Computed properties of Pt3SiGe4 (Pm)

Pt3SiGe4 was built from Pt3NiGe4 (Pm) by replacing Ni by Si.

The geometry is from r2SCAN (our DFT code, 500 eV cutoff) under symmetry constraints. Values from the hybrid HSE06 (our DFT code), PBEsol (our DFT code) and the machine-learned potential PET-OMat-S follow a separate relaxation.

Computing times, on virtual CPUs of a shared AMD EPYC server
Method | k-points | One run
r2SCAN (our DFT code) | 7×10×6 | 3.5 min on 1 CPU
PBEsol (our DFT code) | 7×10×6 | 2 min on 1 CPU
OFR2 (VASP) | 7×10×6 | not given
r2SCAN+rVV10 (our DFT code) | 7×10×6 | 2 min on 1 CPU
HSE06 (our DFT code) | 6×8×5 | 3 min on 6 CPUs
PET-OMat-S | n/a | under 1 s on 1 CPU
One run is the wall time to compute the 8-atom cell from scratch, at fixed geometry with those k-points, plus any analysis of its bands, orbitals and charges, which differs between methods.

The cell's proportions changed by 30% as it relaxed. HSE06 tends to make a metal's bands too wide and its moments too large, so a GGA is often nearer to measurement. The density of states is a broadened average over interpolated bands, and can be 20% or more from the value at the Fermi level itself.

Property | Method and value
Formation energy (eV/atom) | r2SCAN gives −0.251, HSE06 gives −0.332, PBEsol gives −0.298, PET-OMat-S gives −0.271
Volume per atom (Å³) | r2SCAN gives 17.78, HSE06 gives 17.64, PBEsol gives 17.55, PET-OMat-S gives 18.29
Bulk modulus (GPa) | r2SCAN gives 125, PBEsol gives 130, PET-OMat-S gives 108
Density of states at E_F (states/eV per atom) | r2SCAN gives 0.29, HSE06 gives 0.24, PBEsol gives 0.31
Shear modulus (GPa) | r2SCAN gives 41, PBEsol gives 40, PET-OMat-S gives 31
Debye temperature from elasticity (K) | r2SCAN gives 252, PBEsol gives 249, PET-OMat-S gives 221
Highest phonon at Γ (cm⁻¹) | PBEsol gives 352, PET-OMat-S gives 328

It has no band gap in r2SCAN. It has none in HSE06 either.

At 0 K, PBEsol finds no imaginary vibration at the zone centre.

The crystal is monoclinic (Pm). Its primitive cell in POSCAR format:
Pt3SiGe4
1.0
5.3539 0 0.4381
0 3.7734 0
0.4691 0 7.0794
Si Ge Pt
1 4 3
Direct
0.9236 0 0.9457
0.8045 0 0.2873
0.2424 0 0.601
0.7495 0.5 0.7828
0.323 0.5 0.1478
0.3877 0 0.9226
0.0177 0.5 0.4488
0.525 0.5 0.4437